Relaxed structures: ZnTe

Biaxial strain was applied to ZnTe in the (001) plane. Positive strain is tensile. The atoms and the rest of the lattice relaxed, so that the only stress is the imposed one.

ZnTe (F-43m), -1% biaxial strain in the (001) plane, relaxed in PBE (VASP):
{"group": "I-4m2", "cell": {"a": 4.326, "c": 6.246}, "sites": [["Te", "2d", 0, 0.5, 0.75], ["Zn", "2b", 0, 0, 0.5]]}

ZnTe (F-43m), -1% biaxial strain in the (001) plane, relaxed in r2SCAN+D3(BJ) (GPAW):
{"group": "I-4m2", "cell": {"a": 4.238, "c": 6.119}, "sites": [["Te", "2d", 0, 0.5, 0.75], ["Zn", "2b", 0, 0, 0.5]]}

ZnTe (F-43m), -0.5% biaxial strain in the (001) plane, relaxed in PBE (VASP):
{"group": "I-4m2", "cell": {"a": 4.348, "c": 6.213}, "sites": [["Te", "2d", 0, 0.5, 0.75], ["Zn", "2b", 0, 0, 0.5]]}

ZnTe (F-43m), -0.5% biaxial strain in the (001) plane, relaxed in r2SCAN+D3(BJ) (GPAW):
{"group": "I-4m2", "cell": {"a": 4.259, "c": 6.086}, "sites": [["Te", "2d", 0, 0.5, 0.75], ["Zn", "2b", 0, 0, 0.5]]}

ZnTe (F-43m), +0.5% biaxial strain in the (001) plane, relaxed in PBE (VASP):
{"group": "I-4m2", "cell": {"a": 4.392, "c": 6.147}, "sites": [["Te", "2d", 0, 0.5, 0.75], ["Zn", "2b", 0, 0, 0.5]]}

ZnTe (F-43m), +0.5% biaxial strain in the (001) plane, relaxed in PBEsol (GPAW):
{"group": "I-4m2", "cell": {"a": 4.302, "c": 6.02}, "sites": [["Te", "2d", 0, 0.5, 0.75], ["Zn", "2b", 0, 0, 0.5]]}

ZnTe (F-43m), +0.5% biaxial strain in the (001) plane, relaxed in r2SCAN+D3(BJ) (GPAW):
{"group": "I-4m2", "cell": {"a": 4.302, "c": 6.019}, "sites": [["Te", "2d", 0, 0.5, 0.75], ["Zn", "2b", 0, 0, 0.5]]}

ZnTe (F-43m), +1% biaxial strain in the (001) plane, relaxed in PBE (VASP):
{"group": "I-4m2", "cell": {"a": 4.414, "c": 6.114}, "sites": [["Te", "2d", 0, 0.5, 0.75], ["Zn", "2b", 0, 0, 0.5]]}

ZnTe (F-43m), +1% biaxial strain in the (001) plane, relaxed in r2SCAN+D3(BJ) (GPAW):
{"group": "I-4m2", "cell": {"a": 4.324, "c": 5.985}, "sites": [["Te", "2c", 0, 0.5, 0.25], ["Zn", "2b", 0, 0, 0.5]]}

ZnTe (F-43m), +1% biaxial strain in the (001) plane, other dimensions held, relaxed in PBE (VASP):
{"group": "I-4m2", "cell": {"a": 4.414, "c": 6.18}, "sites": [["Te", "2d", 0, 0.5, 0.75], ["Zn", "2b", 0, 0, 0.5]]}

ZnTe (F-43m), +1% biaxial strain in the (001) plane, other dimensions held, relaxed in PBEsol (GPAW):
{"group": "I-4m2", "cell": {"a": 4.324, "c": 6.054}, "sites": [["Te", "2d", 0, 0.5, 0.75], ["Zn", "2b", 0, 0, 0.5]]}

ZnTe (F-43m), +1% biaxial strain in the (001) plane, other dimensions held, relaxed in r2SCAN+D3(BJ) (GPAW):
{"group": "I-4m2", "cell": {"a": 4.324, "c": 6.054}, "sites": [["Te", "2c", 0, 0.5, 0.25], ["Zn", "2b", 0, 0, 0.5]]}
